Relaxed structures: Sn2S3Se

Biaxial strain was applied to Sn2S3Se in the (100) plane. Positive strain is tensile. Indices refer to the conventional cell of the ordered crystal (Cm). On the hexagonal axes of the simpler crystal in which S and Se aren't told apart, (100) is of the type {0001}. The atoms and the rest of the lattice relaxed, so that the only stress is the imposed one.

Sn2S3Se (Cm), relaxed in PBE+D3(BJ) (our DFT code):
{"group": "Cm", "cell": {"a": 13.375, "b": 3.716, "c": 6.422, "beta": 118.56}, "sites": [["S", "2a", 0.122, 0, 0.7883], ["S", "2a", 0.3727, 0.5, 0.2052], ["S", "2a", 0.3728, 0, 0.7076], ["Se", "2a", 0.1365, 0.5, 0.303], ["Sn", "2a", 0.4976, 0, 0.499], ["Sn", "2a", 0.4983, 0.5, 0.9969]]}

Sn2S3Se (Cm), relaxed in PBE+D3 (VASP):
{"group": "Cm", "cell": {"a": 13.679, "b": 3.73, "c": 6.447, "beta": 117.98}, "sites": [["S", "2a", 0.1187, 0, 0.7852], ["S", "2a", 0.3762, 0, 0.7109], ["S", "2a", 0.3763, 0.5, 0.2089], ["Se", "2a", 0.1329, 0.5, 0.2992], ["Sn", "2a", 0.4977, 0, 0.4993], ["Sn", "2a", 0.4982, 0.5, 0.9966]]}

Sn2S3Se (Cm), -1.5% biaxial strain in the (100) plane, relaxed in PBE+D3(BJ) (our DFT code):
{"group": "Cm", "cell": {"a": 13.477, "b": 3.66, "c": 6.326, "beta": 117.92}, "sites": [["S", "2a", 0.1271, 0.5, 0.2926], ["S", "2a", 0.1272, 0, 0.7947], ["S", "2a", 0.378, 0.5, 0.2114], ["Se", "2a", 0.3637, 0, 0.6973], ["Sn", "2a", 0.0018, 0, 0.003], ["Sn", "2a", 0.0022, 0.5, 0.5011]]}

Sn2S3Se (Cm), -1.5% biaxial strain in the (100) plane, relaxed in PBE+D3 (VASP):
{"group": "Cm", "cell": {"a": 13.777, "b": 3.674, "c": 6.35, "beta": 117.38}, "sites": [["S", "2a", 0.1188, 0, 0.7856], ["S", "2a", 0.3762, 0, 0.7105], ["S", "2a", 0.3763, 0.5, 0.2089], ["Se", "2a", 0.1328, 0.5, 0.2991], ["Sn", "2a", 0.4979, 0, 0.4992], ["Sn", "2a", 0.4981, 0.5, 0.9967]]}

Sn2S3Se (Cm), -1.5% biaxial strain in the (100) plane, relaxed in r2SCAN+D3(BJ) (our DFT code):
{"group": "Cm", "cell": {"a": 13.746, "b": 3.648, "c": 6.307, "beta": 117.27}, "sites": [["S", "2a", 0.1177, 0, 0.7846], ["S", "2a", 0.3774, 0, 0.7117], ["S", "2a", 0.3776, 0.5, 0.2101], ["Se", "2a", 0.1312, 0.5, 0.2976], ["Sn", "2a", 0.4979, 0, 0.4992], ["Sn", "2a", 0.4982, 0.5, 0.9968]]}

Sn2S3Se (Cm), -0.75% biaxial strain in the (100) plane, relaxed in PBE+D3(BJ) (our DFT code):
{"group": "Cm", "cell": {"a": 13.428, "b": 3.688, "c": 6.374, "beta": 118.23}, "sites": [["S", "2a", 0.122, 0, 0.7885], ["S", "2a", 0.3728, 0.5, 0.2053], ["S", "2a", 0.3729, 0, 0.7075], ["Se", "2a", 0.1364, 0.5, 0.3028], ["Sn", "2a", 0.4977, 0, 0.499], ["Sn", "2a", 0.4983, 0.5, 0.9969]]}

Sn2S3Se (Cm), -0.75% biaxial strain in the (100) plane, relaxed in PBE+D3 (VASP):
{"group": "Cm", "cell": {"a": 13.733, "b": 3.702, "c": 6.398, "beta": 117.68}, "sites": [["S", "2a", 0.1237, 0, 0.7911], ["S", "2a", 0.1237, 0.5, 0.2893], ["S", "2a", 0.3813, 0.5, 0.2146], ["Se", "2a", 0.3672, 0, 0.7008], ["Sn", "2a", 0.0019, 0, 0.0033], ["Sn", "2a", 0.0022, 0.5, 0.5008]]}

Sn2S3Se (Cm), -0.75% biaxial strain in the (100) plane, relaxed in r2SCAN+D3(BJ) (our DFT code):
{"group": "Cm", "cell": {"a": 13.706, "b": 3.676, "c": 6.355, "beta": 117.56}, "sites": [["S", "2a", 0.1176, 0, 0.7843], ["S", "2a", 0.3775, 0, 0.7119], ["S", "2a", 0.3777, 0.5, 0.2102], ["Se", "2a", 0.1311, 0.5, 0.2976], ["Sn", "2a", 0.4979, 0, 0.4992], ["Sn", "2a", 0.4982, 0.5, 0.9968]]}

Sn2S3Se (Cm), +0.75% biaxial strain in the (100) plane, relaxed in PBE+D3(BJ) (our DFT code):
{"group": "Cm", "cell": {"a": 13.318, "b": 3.744, "c": 6.47, "beta": 118.9}, "sites": [["S", "2a", 0.1221, 0, 0.7882], ["S", "2a", 0.3726, 0.5, 0.2051], ["S", "2a", 0.3727, 0, 0.7077], ["Se", "2a", 0.1367, 0.5, 0.3032], ["Sn", "2a", 0.4975, 0, 0.499], ["Sn", "2a", 0.4984, 0.5, 0.9968]]}

Sn2S3Se (Cm), +0.75% biaxial strain in the (100) plane, relaxed in PBE+D3 (VASP):
{"group": "Cm", "cell": {"a": 13.629, "b": 3.758, "c": 6.495, "beta": 118.31}, "sites": [["S", "2a", 0.1187, 0, 0.7851], ["S", "2a", 0.3762, 0, 0.7109], ["S", "2a", 0.3762, 0.5, 0.2088], ["Se", "2a", 0.133, 0.5, 0.2994], ["Sn", "2a", 0.4977, 0, 0.4993], ["Sn", "2a", 0.4983, 0.5, 0.9965]]}

Sn2S3Se (Cm), +0.75% biaxial strain in the (100) plane, relaxed in r2SCAN+D3(BJ) (our DFT code):
{"group": "Cm", "cell": {"a": 13.621, "b": 3.732, "c": 6.451, "beta": 118.17}, "sites": [["S", "2a", 0.1174, 0, 0.7839], ["S", "2a", 0.3777, 0, 0.7122], ["S", "2a", 0.3778, 0.5, 0.2103], ["Se", "2a", 0.1311, 0.5, 0.2976], ["Sn", "2a", 0.4978, 0, 0.4993], ["Sn", "2a", 0.4983, 0.5, 0.9967]]}

Sn2S3Se (Cm), +1.5% biaxial strain in the (100) plane, relaxed in PBE+D3(BJ) (our DFT code):
{"group": "Cm", "cell": {"a": 13.259, "b": 3.772, "c": 6.518, "beta": 119.27}, "sites": [["S", "2a", 0.1222, 0, 0.7882], ["S", "2a", 0.3724, 0.5, 0.2048], ["S", "2a", 0.3725, 0, 0.7076], ["Se", "2a", 0.137, 0.5, 0.3035], ["Sn", "2a", 0.4975, 0, 0.4991], ["Sn", "2a", 0.4985, 0.5, 0.9968]]}

Sn2S3Se (Cm), +1.5% biaxial strain in the (100) plane, relaxed in PBE+D3 (VASP):
{"group": "Cm", "cell": {"a": 13.574, "b": 3.786, "c": 6.543, "beta": 118.66}, "sites": [["S", "2a", 0.1187, 0, 0.785], ["S", "2a", 0.3761, 0, 0.7109], ["S", "2a", 0.3761, 0.5, 0.2087], ["Se", "2a", 0.1332, 0.5, 0.2996], ["Sn", "2a", 0.4976, 0, 0.4993], ["Sn", "2a", 0.4983, 0.5, 0.9965]]}

Sn2S3Se (Cm), +1.5% biaxial strain in the (100) plane, relaxed in r2SCAN+D3(BJ) (our DFT code):
{"group": "Cm", "cell": {"a": 13.577, "b": 3.76, "c": 6.499, "beta": 118.52}, "sites": [["S", "2a", 0.1173, 0, 0.7838], ["S", "2a", 0.3777, 0, 0.7123], ["S", "2a", 0.3778, 0.5, 0.2101], ["Se", "2a", 0.1312, 0.5, 0.2978], ["Sn", "2a", 0.4977, 0, 0.4993], ["Sn", "2a", 0.4984, 0.5, 0.9966]]}

Sn2S3Se (Cm), +1.5% biaxial strain in the (100) plane, other dimensions held, relaxed in PBE+D3(BJ) (our DFT code):
{"group": "Cm", "cell": {"a": 13.419, "b": 3.772, "c": 6.518, "beta": 118.93}, "sites": [["S", "2a", 0.1206, 0, 0.7868], ["S", "2a", 0.3742, 0.5, 0.2067], ["S", "2a", 0.3742, 0, 0.7089], ["Se", "2a", 0.1352, 0.5, 0.3017], ["Sn", "2a", 0.4976, 0, 0.4991], ["Sn", "2a", 0.4984, 0.5, 0.9967]]}

Sn2S3Se (Cm), +1.5% biaxial strain in the (100) plane, other dimensions held, relaxed in PBE+D3 (VASP):
{"group": "Cm", "cell": {"a": 13.725, "b": 3.786, "c": 6.543, "beta": 118.34}, "sites": [["S", "2a", 0.1172, 0, 0.7837], ["S", "2a", 0.3776, 0, 0.7122], ["S", "2a", 0.3777, 0.5, 0.2103], ["Se", "2a", 0.1315, 0.5, 0.298], ["Sn", "2a", 0.4977, 0, 0.4994], ["Sn", "2a", 0.4983, 0.5, 0.9964]]}

Sn2S3Se (Cm), +1.5% biaxial strain in the (100) plane, other dimensions held, relaxed in r2SCAN+D3(BJ) (our DFT code):
{"group": "Cm", "cell": {"a": 13.71, "b": 3.76, "c": 6.499, "beta": 118.22}, "sites": [["S", "2a", 0.116, 0, 0.7826], ["S", "2a", 0.379, 0, 0.7135], ["S", "2a", 0.3792, 0.5, 0.2116], ["Se", "2a", 0.1297, 0.5, 0.2963], ["Sn", "2a", 0.4977, 0, 0.4994], ["Sn", "2a", 0.4983, 0.5, 0.9966]]}
